Cubic CaFe3O4 from first principles

This crystal was modelled from CaO (Fm-3m) by replacing 75% of the Ca by Fe in an ordered pattern.

Our DFT code relaxed the cell in r2SCAN, with our DFT code's soft PAW datasets, plane waves to 500 eV, Gaussian smearing of 0.1 eV. A copy was also relaxed with PBEsol (our DFT code).

Computing times, on virtual CPUs of a shared AMD EPYC server
Method | k-points | One run
r2SCAN (our DFT code) | 7×7×7 | 24 s on 1 CPU
r2SCAN (GPAW) | 7×7×7 | not given
PBEsol (our DFT code) | 7×7×7 | 14 s on 1 CPU
rSCAN (VASP) | 7×7×7 | not given
HSE06 (our DFT code) | 7×7×7 | 30 s on 8 CPUs
HSEsol (VASP) | 4×4×4 | not given
RPA@r2SCAN (VASP) | n/a | not given
PBEsol+DMFT (w2dynamics) | 16×16×16 | not given
One run is the wall time to compute the 8-atom cell from scratch, at fixed geometry with those k-points, plus any analysis of its bands, orbitals and charges, which differs between methods. The RPA's time for a cell covers about twenty starts of its program, on the primitive cell and several k-meshes, which count as one run. DMFT's k-points and times are for primitive cells, which can have fewer atoms, and one run covers its bands and all the iterations of its loop.

A machine-learned potential finds that this structure, once disturbed, distorts and gains at least 19 meV per atom. r2SCAN often misses the gap of magnetic compounds like this one. Bulk CaFe3O4 was computed with parallel spins. At its relaxed geometry under PBEsol, the lower of two antiparallel starts ends about 40 meV per magnetic atom higher, and no other order was tried. A review of the runs doubts the band gap and formation energy from r2SCAN (our DFT code) and rSCAN (VASP), as the run may have ended in a false, metastable or unconverged electronic or spin state.

Property | r2SCAN | PBEsol
Formation energy (eV/atom) | −1.609 | −1.302
Spin moment per atom (μB) | 1.50 | 1.50
Volume per atom (Å³) | 10.69 | 10.47
Bulk modulus (GPa) | n/a | 175

It has no band gap in r2SCAN, and the states at the Fermi level are mainly Fe d. The machine-learned potential PET-OMat-S disagrees on the volume per atom, giving 11.55 Å³. The hybrid HSE06 in the program VASP has no result, as it failed a test of convergence. Dynamical mean-field theory (PBEsol+DMFT in w2dynamics; U = 7.2 eV and J = 0.82 eV on Fe d; a static U of 8 eV on O p) describes the paramagnet at 600 K. Such results depend on U and J, and a gap is typically 0.6 eV off. The paramagnet is an insulator, whose gap is set by a wide band with few states. It has a gap of about 2.8 eV and unscreened d moments of up to 3.9 μB.

At 0 K, PBEsol finds it unstable, with imaginary vibration at the zone centre (down to 79i cm⁻¹). The RPA's numerical error is about 5 meV per atom in a crystal with a clear gap and 15 in one without (40 in a magnetic metal), or at times three times that, so it doesn't resolve smaller differences. Its formation energies count from magnetic elements whose own energies can be 0.1 to 0.2 eV per atom off. In RPA@r2SCAN (VASP), at the r2SCAN geometry, this crystal's formation energy from the elements is −1.755 eV/atom.

The crystal is cubic (Pm-3m). Its primitive cell in extended XYZ format, in Å:
8
Lattice="-4.406 0 0 0 0 4.406 0 4.406 0" pbc="T T T"
O -2.203 2.203 2.203
O -2.203 0 0
O 0 0 2.203
O 0 2.203 0
Fe 0 0 0
Fe 0 2.203 2.203
Fe -2.203 0 2.203
Ca -2.203 2.203 0